Relaxed structures from a DFT study of N on P's site in InP (F-43m)

They can include metastable forms and reference structures, such as a clean host or a free molecule. Learned potentials proposed many of the starting structures, and made any amorphous part.

A periodic cell (In27NP26, charge -2), relaxed in DD-RSH-CAM:
54
Lattice="-8.8286 0 8.8286 0 8.8286 8.8286 -8.8286 8.8286 0" pbc="T T T"
In -5.877 2.954 2.939
In -8.836 5.912 2.943
In -11.746 8.821 2.947
P -4.4 4.419 4.412
P -7.327 7.389 4.37
P -10.264 10.318 4.371
In -8.838 8.82 5.848
In -8.816 2.948 5.921
In -5.904 5.889 5.874
In -14.695 8.821 5.897
In -11.761 11.742 5.876
P -4.402 7.354 7.345
P -7.356 10.295 7.338
P -10.3 13.25 7.341
P -7.296 4.358 7.4
P -10.28 7.333 7.356
P -13.265 10.317 7.374
In -11.72 2.944 8.826
In -8.816 5.832 8.823
In -14.697 5.907 8.804
In -11.787 8.82 8.8
In -5.879 8.83 8.816
In -8.829 11.781 8.812
In -11.76 14.717 8.85
In -17.436 8.993 9.032
In -14.879 11.53 9.008
P -13.286 13.191 10.242
P -10.237 4.355 10.342
P -7.352 7.346 10.29
P -13.263 7.385 10.308
N -16.169 10.275 10.289
P -10.302 10.296 10.285
P -4.402 10.297 10.295
P -7.352 13.251 10.29
P -10.262 16.223 10.27
In -14.906 8.996 11.551
In -17.456 11.523 11.579
In -11.763 5.884 11.735
In -8.827 8.83 11.764
In -11.806 11.777 11.755
In -14.713 14.664 11.756
P -10.296 7.351 13.24
P -13.278 10.258 13.188
P -7.348 10.297 13.242
P -16.226 13.187 13.18
P -10.291 13.218 13.234
P -13.247 16.163 13.224
In -11.762 8.856 14.706
In -14.714 11.774 14.661
In -17.618 14.713 14.707
In -11.767 14.703 14.705
P -10.243 10.256 16.226
P -13.234 13.214 16.177
P -16.198 16.218 16.207

A periodic cell (In27NP26, charge +1, net moment 1 μB), relaxed in DD-RSH-CAM:
54
Lattice="-8.8286 0 8.8286 0 8.8286 8.8286 -8.8286 8.8286 0" pbc="T T T"
In -5.898 5.892 0.021
In -8.853 5.95 2.92
In -11.757 8.82 2.992
In -3.211 6.155 3.136
In -8.796 11.75 3.422
P -4.373 4.34 4.382
P -7.378 7.406 4.396
P -10.339 10.193 4.631
In -5.842 5.928 5.792
In -2.988 8.78 5.799
In -11.741 5.868 5.927
In -14.707 8.839 5.893
In -5.773 11.74 6.049
In -11.812 11.774 6.034
In -8.814 14.766 6.031
In -8.8 8.721 6.051
P -7.318 4.419 7.154
P -4.411 7.344 7.335
P -7.334 10.275 7.435
P -10.31 13.262 7.436
P -10.295 7.25 7.507
P -13.345 10.306 7.471
In -8.707 5.732 8.818
In -8.812 0.282 8.859
In -6.172 2.917 8.859
In -2.972 5.919 8.882
In -11.777 8.841 8.855
In -5.856 8.791 8.87
In -8.826 11.766 8.868
N -8.1 2.204 9.739
P -9.343 3.433 9.917
P -7.344 7.289 10.316
P -13.361 7.47 10.309
P -10.323 10.31 10.323
P -4.357 10.282 10.311
P -13.356 13.196 10.259
P -7.372 13.267 10.317
P -10.26 16.3 10.269
In -8.812 8.826 11.715
In -14.93 9.046 11.707
In -11.838 11.796 11.748
In -5.894 11.752 11.708
In -14.688 14.702 11.818
P -10.231 7.311 13.221
P -13.29 10.316 13.227
P -7.333 10.27 13.194
P -10.34 13.279 13.17
P -13.22 16.168 13.297
P -16.064 13.279 13.457
In -8.847 11.782 14.575
P -10.315 10.252 15.978
P -13.136 13.244 16.326
P -16.181 16.304 16.298
In -11.635 11.645 17.632
